Rb3AsS4 (I-43m)

This crystal was modelled from Rb3SbS4 (I-43m) by replacing Sb by Bi, then replacing Bi by As.

The geometry is from HSE06 (our DFT code, 420 eV cutoff) under symmetry constraints. Single-point runs followed with v2-sregTM (VASP). Values from r2SCAN (our DFT code) and the machine-learned potential PET-MAD-S 1.6 follow a separate relaxation.

Computing times, on virtual CPUs of a shared AMD EPYC server
Method | k-points | One run
HSE06 (our DFT code) | 4×4×4 | 58 s on 2 CPUs
HSE06 (VASP) | 3×3×3 | not given
r2SCAN (our DFT code) | 4×4×4 | 25 s on 1 CPU
v2-sregTM (VASP) | 4×4×4 | not given
r2SCAN+D3(BJ)-ATM (our DFT code) | 4×4×4 | 19 s on 1 CPU
MN12-SX (VASP) | 3×3×3 | not given
HSE06+BSE (VASP) | 5×5×5 | not given
PET-MAD-S 1.6 | n/a | under 1 s on 1 CPU
One run is the wall time to compute the 8-atom cell from scratch, at fixed geometry with those k-points, plus any analysis of its bands, orbitals and charges, which differs between methods. Semilocal runs correct the energies, forces and stresses of HSE06 (VASP) for a coarse k-mesh, and a single run's time leaves them out. The time of a method with +BSE in its name includes its semilocal bands and screening, but not the run whose gap it borrows.

The formation energy's elemental references include the S8 molecule. v2-sregTM is a simplified and regularised form of Tao and Mo's meta-GGA. v2-sregTM typically makes a semiconductor's gap 0.9 eV too narrow.

data_Rb3AsS4
_symmetry_space_group_name_H-M 'I-43m'
_symmetry_Int_Tables_number 217
_cell_length_a 8.053
_cell_length_b 8.053
_cell_length_c 8.053
_cell_angle_alpha 90
_cell_angle_beta 90
_cell_angle_gamma 90
loop_
_atom_site_label
_atom_site_fract_x
_atom_site_fract_y
_atom_site_fract_z
S1 0.3435 0.3435 0.3435
Rb1 0 0 0.5
As1 0 0 0

As has 4 S at 2.18 Å.

Property | HSE06 | r2SCAN | PET-MAD-S 1.6 | v2-sregTM
Band gap (eV) | 3.42 | 2.58 | n/a | 2.45
Formation energy (eV/atom) | −0.940 | −1.032 | −1.034 | n/a
Volume per atom (Å³) | 32.63 | 31.85 | 31.95 | n/a
Harmonic-mean electron mass (m_e) | 0.502 | 0.888 | n/a | n/a
Harmonic-mean hole mass (m_e) | 1.90 | 1.90 | n/a | 1.93
Highest TO phonon at Γ (cm⁻¹) | n/a | n/a | 373 | n/a

In HSE06 the conduction edge is mainly S p, As s and S s. Local-orbital LDA in the program CP2K disagrees on the volume per atom, giving 28.74 Å³. Excitons were added by the Bethe-Salpeter equation (HSE06+BSE, in VASP), on r2SCAN bands moved rigidly to the gap of HSE06. In tests, such excitons' binding energies lay 10 to 90% above those of published calculations. The ions are held still. In a polar crystal their screening weakens the real binding, at times severalfold if it is well under 1 eV. HSE06's gap is often 1 to 3 eV too narrow in a wide-gap crystal, and about 1 eV in a thin film, which puts the excitons too low by as much, and an index up to 15% too high. In HSE06+BSE, the lowest direct exciton's binding energy is 1.39 eV and the lowest bright exciton's energy is 2.81 eV. The binding energy counts from the smallest direct gap, and that exciton is dark or weak.

At 0 K, PBEsol in our DFT code finds almost no stiffness against one strain, though r2SCAN+D3(BJ)-ATM in our DFT code finds no imaginary vibration at the zone centre.